Relaxed structures: AgAlSe2

In strained AgAlSe2, one Ag atom in 8 was replaced by Cd, Hg or Pb. All runs used one cell of 32 atoms, in which the atoms and the lattice normal to the strained plane relaxed.

AgAlSe2 (I212121), under -1.5% of biaxial strain in the (100) plane, relaxed in PBE:
{"group": "I2_12_12_1", "cell": {"a": 5.938, "b": 6.143, "c": 10.957}, "sites": [["Ag", "4c", 0, 0.25, 0.6227], ["Al", "4c", 0, 0.25, 0.1263], ["Se", "4a", 0.2167, 0, 0.25], ["Se", "4b", 0.25, 0.463, 0]]}

Cd substituting for Ag in AgAlSe2 (I212121), under -1.5% of biaxial strain in the (100) plane, 1 in 8, relaxed in PBE:
32
Lattice="0 -5.9362 6.2236 0 -5.9391 -6.2264 10.9572 5.9376 0.0014" pbc="T T T"
Se 4.092 -4.445 -4.906
Se 6.851 -1.294 -4.676
Ag 2.776 -5.938 -3.114
Al 0.059 -2.957 -3.087
Ag 5.441 -2.959 -3.131
Al 8.174 -0.001 -3.112
Se 9.634 -1.46 -1.821
Se 6.805 -4.678 -1.572
Se 1.391 -4.263 -1.546
Se 6.851 1.292 -1.549
Se 4.092 -7.431 -1.322
Se 4.111 -1.485 -1.335
Al 2.702 -8.906 -0.002
Al 5.458 -5.962 0.019
Al 2.739 -2.969 -0.001
Cd 8.253 -2.969 -0.001
Al 5.458 0.024 -0.021
Ag 10.929 0.025 0.014
Ag 8.257 2.969 0.001
Se 4.111 -4.453 1.333
Se 1.391 -1.675 1.544
Se 1.363 -7.61 1.554
Se 6.805 -1.26 1.571
Se 9.634 -4.478 1.82
Se 9.585 1.495 1.795
Ag 2.764 -5.937 3.111
Al 0.059 -2.98 3.086
Ag 5.441 -2.979 3.13
Al 8.215 0.001 3.112
Se 9.585 -1.493 4.43
Se 1.363 -4.264 4.669
Ag 10.929 -0.023 6.211

Hg substituting for Ag in AgAlSe2 (I212121), under -1.5% of biaxial strain in the (100) plane, 1 in 8, relaxed in PBE:
32
Lattice="0 -5.9434 6.2354 0 -5.9319 -6.2243 10.9572 5.9376 -0.0055" pbc="T T T"
Se 4.069 -4.434 -4.912
Se 6.854 -1.279 -4.682
Ag 2.769 -5.935 -3.109
Al 0.048 -2.966 -3.071
Ag 5.425 -2.942 -3.149
Al 8.188 0.003 -3.115
Se 9.697 -1.391 -1.864
Se 6.753 -4.692 -1.606
Se 1.402 -4.251 -1.53
Se 6.854 1.285 -1.548
Se 4.069 -7.436 -1.307
Se 4.12 -1.475 -1.329
Al 2.679 -8.906 0.008
Al 5.464 -5.966 0.007
Al 2.762 -2.969 0.003
Hg 8.34 -2.969 0.003
Al 5.464 0.028 -0.002
Ag 10.945 0.043 0.041
Ag 8.256 2.969 -0.003
Se 4.12 -4.463 1.334
Se 1.402 -1.687 1.536
Se 1.351 -7.619 1.58
Se 6.753 -1.245 1.611
Se 9.562 1.491 1.804
Se 9.697 -4.546 1.869
Ag 2.769 -5.941 3.12
Al 0.048 -2.972 3.077
Al 8.172 -0.003 3.115
Ag 5.425 -2.996 3.154
Se 9.562 -1.497 4.425
Se 1.351 -4.262 4.661
Ag 10.945 -0.049 6.189

Pb substituting for Ag in AgAlSe2 (I212121), under -1.5% of biaxial strain in the (100) plane, 1 in 8, relaxed in PBE:
32
Lattice="0 -5.9474 6.3301 0 -5.9279 -6.3111 10.9572 5.9376 -0.0095" pbc="T T T"
Se 4.065 -4.419 -4.974
Se 6.869 -1.27 -4.772
Ag 2.774 -5.933 -3.151
Ag 5.401 -2.871 -3.223
Al 8.162 0.005 -3.16
Al 0.093 -2.933 -3.086
Se 9.755 -1.363 -1.965
Se 6.68 -4.739 -1.698
Se 1.406 -4.259 -1.542
Se 6.869 1.28 -1.548
Se 4.065 -7.446 -1.328
Se 4.117 -1.472 -1.332
Al 2.678 -8.906 0.014
Al 5.444 -5.987 0.015
Al 2.753 -2.969 0.005
Pb 8.299 -2.969 0.005
Al 5.444 0.05 -0.005
Ag 10.936 0.03 0.042
Ag 8.278 2.969 -0.005
Se 4.117 -4.465 1.342
Se 1.357 -7.611 1.602
Se 1.406 -1.679 1.551
Se 6.68 -1.198 1.707
Se 9.57 1.485 1.822
Se 9.755 -4.575 1.975
Al 0.093 -3.005 3.095
Ag 2.785 -5.942 3.17
Ag 5.401 -3.066 3.232
Al 8.207 -0.005 3.16
Se 9.57 -1.494 4.498
Se 1.357 -4.274 4.738
Ag 10.936 -0.04 6.279
